Triclinic TaTiW8 from first principles

TaTiW8 was modelled from TiW4 (C2/m) by replacing 50% of the Ti by Ta in an ordered pattern.

Method
Structure relaxed by r2SCAN in our DFT code. Relaxed separately: the hybrid HSE06 (our DFT code), PBEsol (our DFT code) and the hybrid HSE12s+SOC (our DFT code).

Computing times, on virtual CPUs of a shared AMD EPYC server
Method | k-points | One run
r2SCAN (our DFT code) | 8×7×5 | 2.2 min on 1 CPU
PBEsol (our DFT code) | 8×7×5 | 1.9 min on 1 CPU
LAK (VASP) | 8×7×5 | not given
OFR2 (VASP) | 8×7×5 | not given
HSE06 (our DFT code) | 8×7×5 | 86 s on 8 CPUs
HSE12s+SOC (our DFT code) | 8×7×5 | 6.8 min on 16 CPUs
One run is the wall time to compute the 10-atom cell from scratch, at fixed geometry with those k-points, plus any analysis of its bands, orbitals and charges, which differs between methods.

HSE06 tends to make a metal's bands too wide and its moments too large, so a GGA is often nearer to measurement. HSE12s+SOC tends to make a metal's bands too wide and its moments too large, so a GGA is often nearer to measurement. HSE12s is a refit of the screened hybrid HSE06, with more exact exchange of half the range. The density of states is a broadened average over interpolated bands, and can be 20% or more from the value at the Fermi level itself.

Structure
{"space_group": "P-1 (No. 2)", "abc_angstrom": [5.269, 5.27, 6.907], "angles": [78.02, 69.75, 63.21], "sites": [["Ta", "1a", 0, 0, 0], ["Ti", "1e", 0.5, 0.5, 0], ["W", "2i", 0.5022, 0.2979, 0.4001], ["W", "2i", 0.0038, 0.7961, 0.4], ["W", "2i", 0.5036, 0.0969, 0.797], ["W", "2i", 0.0041, 0.598, 0.7979]]}

Stability
At 0 K, r2SCAN finds no imaginary vibration at the zone centre.

Properties
Property | Method and value
Formation energy (eV/atom) | r2SCAN gives −0.064, HSE06 gives −0.053, PBEsol gives −0.075
Volume per atom (Å³) | r2SCAN gives 16.03, HSE06 gives 15.95, PBEsol gives 15.78, HSE12s+SOC gives 15.95
Bulk modulus (GPa) | PBEsol gives 288
Density of states within 0.4 eV of E_F (states/eV per atom) | r2SCAN gives 0.48, HSE06 gives 0.41, PBEsol gives 0.50, HSE12s+SOC gives 0.42
Shear modulus (GPa) | PBEsol gives 125
Debye temperature from elasticity (K) | PBEsol gives 351

It has no band gap in r2SCAN. It has none in HSE06 or HSE12s+SOC either.